Crystal record: Hg2Be4Se3Te3 (P3m1)

Hg2Be4Se3Te3 was built from Cd2Zn4Se3Te3 (P3m1; itself made from ZnTe by substitution) by replacing Zn by Be, then replacing Cd by Hg.

Method
Structure relaxed by HSE06 in the program VASP. Also run on that structure: G0W0@HSE06 (VASP). Relaxed separately: r2SCAN (VASP).

Computing times, on virtual CPUs of a shared Intel Xeon server
Method | k-points | One run
HSE06 (VASP) | 4×4×1 | not given
r2SCAN (VASP) | 7×7×1 | not given
rSCAN (GPAW) | 7×7×1 | 3.7 min on 2 CPUs
r2SCAN0 (VASP) | 4×4×1 | not given
G0W0@HSE06 (VASP) | 4×4×1 | not given
evGW@r2SCAN (VASP) | 4×4×1 | not given
One run is the wall time to compute the 12-atom cell from scratch, at fixed geometry with those k-points, plus any analysis of its bands, orbitals and charges, which differs between methods. Semilocal runs correct the energies, forces and stresses of HSE06 (VASP) for a coarse k-mesh, and a single run's time leaves them out.

The G0W0@HSE06 gap is rough, as its basis and k-mesh aren't fully converged. Spin-orbit coupling is left out of the properties listed below, though the crystal holds Hg and Te. The HSE06 k-mesh is coarse, which can put its gap about 0.05 eV off.

Structure
The crystal is trigonal (P3m1). Its primitive cell in POSCAR format:
Hg2Be4Se3Te3
1.0
-4.022 0 0
2.011 -3.4832 0
0 0 20.1651
Be Se Hg Te
4 3 2 3
Direct
0.6667 0.3333 0.061
0.3333 0.6667 0.4295
0.6667 0.3333 0.5897
0.3333 0.6667 0.9189
0 0 0.6208
0.3333 0.6667 0.8106
0.6667 0.3333 0.9513
0 0 0.2368
0 0 0.7504
0 0 0.1013
0.3333 0.6667 0.3103
0.6667 0.3333 0.4694

Stability
At 0 K, the machine-learned potential PET-OMat-S finds a vibration that is very soft or unstable.

Properties
Method | Band gap (eV) | Formation energy (eV/atom) | Volume per atom (Å³) | Harmonic-mean electron mass (m_e)
HSE06 | 0.60 | −0.438 | 23.54 | 0.150
G0W0@HSE06 | 0.89 | n/a | n/a | n/a
r2SCAN | 0.17 | −0.408 | 23.78 | n/a

In HSE06 the valence edge is mainly Te p. evGW@r2SCAN tends to overestimate gaps. The self-consistent evGW@r2SCAN in the program VASP gives a band gap of 0.83 eV. r2SCAN0 typically makes a semiconductor's gap 0.7 eV too wide. The hybrid r2SCAN0 in the program VASP disagrees on the band gap, giving 1.48 eV. SG4 in the program VASP disagrees on the formation energy, giving −0.279 eV/atom.